Monoclinic HfGe2SiO8 from first principles

This crystal was derived from SnGe2SiO8 (P2; itself made from GeO2 by substitution) by replacing Sn by Hf.

Method
We optimised the atoms and lattice with plane-wave PBE in VASP, keeping the symmetry. We then ran the hybrid HSE06@PBE (GPAW) and SCAN (VASP) on the result. For comparison we relaxed it with the machine-learned potential SevenNet-l3i5.

Computing times, on virtual CPUs of a shared server
Method | k-points | One run
PBE (VASP) | 6×5×5 | not given
SCAN (VASP) | 6×5×5 | not given
HSE06@PBE (GPAW) | 3×3×3 | 2.6 min on 2 CPUs
SevenNet-l3i5 | n/a | 1 s on 1 CPU
One run is the wall time to compute the 12-atom cell from scratch, at fixed geometry with those k-points, plus any analysis of its bands, orbitals and charges, which differs between methods.

Structure
{"space_group": "P2 (No. 3)", "abc_angstrom": [4.542, 5.318, 4.86], "angles": [90, 93.82, 90], "sites": [["O", "2e", 0.1912, 0.1101, 0.2051], ["O", "2e", 0.254, 0.3879, 0.6459], ["O", "2e", 0.244, 0.9058, 0.6818], ["O", "2e", 0.2722, 0.6173, 0.167], ["Si", "1b", 0, 0.1607, 0.5], ["Ge", "1d", 0.5, 0.669, 0.5], ["Ge", "1a", 0, 0.8348, 0], ["Hf", "1c", 0.5, 0.2933, 0]]}

Hf has 6 O at 2.02 to 2.19 Å; Si has 6 O at 1.75 to 1.93 Å; Ge has 6 O at 1.84 to 2.02 Å.

Properties
Property | Method and value
Band gap (eV) | PBE gives 2.77, HSE06@PBE gives 4.49, SCAN gives 3.28
Formation energy (eV/atom) | PBE gives −2.279, SevenNet-l3i5 gives −2.270
Volume per atom (Å³) | PBE gives 9.76, SevenNet-l3i5 gives 9.73
Mean static permittivity | PBE gives 18.4
Bulk modulus (GPa) | PBE gives 218, SevenNet-l3i5 gives 215
Harmonic-mean electron mass (m_e) | PBE gives 0.384, SCAN gives 0.391

In PBE the gap is direct; the valence edge is mainly O p; the conduction edge is mainly Ge s and O s.

Stability
At 0 K, PBE finds no imaginary vibration at the zone centre.